Relaxed structures: Si

Biaxial strain was applied to pure Si in the (001) plane. Positive strain is tensile. The atoms and the rest of the lattice relaxed, so that the only stress is the imposed one.

Si (C2/m), -0.8% biaxial strain in the (001) plane, relaxed in PBEsol (GPAW):
{"group": "C2/m", "cell": {"a": 13.708, "b": 3.816, "c": 6.366, "beta": 96.71}, "sites": [["Si", "4i", 0.0547, 0, 0.8726], ["Si", "4i", 0.0586, 0.5, 0.6533], ["Si", "4i", 0.2121, 0, 0.0573], ["Si", "4i", 0.2275, 0.5, 0.5869]]}

Si (C2/m), +0.8% biaxial strain in the (001) plane, relaxed in PBEsol (GPAW):
{"group": "C2/m", "cell": {"a": 13.93, "b": 3.877, "c": 6.3, "beta": 96.8}, "sites": [["Si", "4i", 0.0559, 0, 0.8739], ["Si", "4i", 0.0595, 0.5, 0.6533], ["Si", "4i", 0.213, 0, 0.0566], ["Si", "4i", 0.2267, 0.5, 0.5845]]}

Si (C2/m), +1.6% biaxial strain in the (001) plane, relaxed in PBEsol (GPAW):
{"group": "C2/m", "cell": {"a": 14.04, "b": 3.908, "c": 6.268, "beta": 96.84}, "sites": [["Si", "4i", 0.0565, 0, 0.8745], ["Si", "4i", 0.06, 0.5, 0.6533], ["Si", "4i", 0.2134, 0, 0.0562], ["Si", "4i", 0.2263, 0.5, 0.5833]]}

Si (C2/m), +1.6% biaxial strain in the (001) plane, other dimensions held, relaxed in PBEsol (GPAW):
{"group": "C2/m", "cell": {"a": 14.04, "b": 3.908, "c": 6.334, "beta": 96.86}, "sites": [["Si", "4i", 0.0563, 0, 0.8745], ["Si", "4i", 0.0598, 0.5, 0.6536], ["Si", "4i", 0.2133, 0, 0.0565], ["Si", "4i", 0.2267, 0.5, 0.5845]]}
